Relaxed structures: WS2

Sheets with different numbers of (0001) layers were taken from layered WS2, stacked as in the bulk. Each sheet stands free in vacuum, and its atoms and in-plane lattice relaxed.

A sheet of WS2 (R3m), 4 layers, relaxed in LDA (VASP):
12
Lattice="3.1339 0 0 -1.567 2.7141 0 0 0 34.2489" pbc="T T F"
S 0 1.809 6.461
W 1.567 0.905 8.024
S 0 1.809 9.588
S 0 0 12.526
W 0 1.809 14.09
S 0 0 15.654
S 1.567 0.905 18.595
W 0 0 20.159
S 1.567 0.905 21.722
S 0 1.809 24.662
W 1.567 0.905 26.226
S 0 1.809 27.789
